Orthorhombic Zr2SO3 from first principles

Zr2SO3 was derived from ThO2 (Pnma) by replacing Th by Zr, then replacing 25% of the O by S in an ordered pattern.

Method
Structure relaxed by r2SCAN in our DFT code. Relaxed separately: PBEsol (our DFT code) and the machine-learned potential SevenNet-l3i5.

Computing times, on virtual CPUs of a shared Intel Xeon (Granite Rapids) server
Method | k-points | One run
r2SCAN (our DFT code) | 5×8×4 | 2.7 min on 1 CPU
r2SCAN (VASP) | 5×8×4 | not given
PBEsol (our DFT code) | 5×8×4 | 82 s on 1 CPU
r2SCAN+D3(BJ)-ATM (our DFT code) | 5×8×4 | 73 s on 1 CPU
SevenNet-l3i5 | n/a | under 1 s on 1 CPU
One run is the wall time to compute the 12-atom cell from scratch, at fixed geometry with those k-points, plus any analysis of its bands, orbitals and charges, which differs between methods.

The formation energy's elemental references include the S8 molecule.

Structure
The crystal is orthorhombic (Pmn21). Its primitive cell in extended XYZ format, in Å:
12
Lattice="6.2036 0 0 0 3.2593 0 0 0 7.1663" pbc="T T T"
O 0.879 0.815 3.934
O 4.086 0.815 6.753
O 5.22 2.445 3.17
O 2.222 2.445 0.35
O 3.132 2.445 4.98
O 6.174 0.815 1.397
S 6.176 2.445 6.046
S 3.129 0.815 2.463
Zr 2.042 0.815 6.063
Zr 4.827 0.815 4.473
Zr 4.479 2.445 0.89
Zr 1.059 2.445 2.48

Properties
Property | r2SCAN | PBEsol | SevenNet-l3i5
Band gap (eV) | 1.47 | 0.91 | n/a
Formation energy (eV/atom) | −3.018 | −2.849 | −2.652
Volume per atom (Å³) | 12.07 | 11.79 | 12.34
Bulk modulus (GPa) | n/a | n/a | 160
Harmonic-mean electron mass (m_e) | 0.519 | 0.464 | n/a
Harmonic-mean hole mass (m_e) | 1.28 | n/a | n/a

In r2SCAN the gap is direct; the valence edge is mainly O p and S p; the conduction edge is mainly Zr d.

Stability
At 0 K, SevenNet-l3i5 finds no imaginary vibration in a supercell of 24 atoms.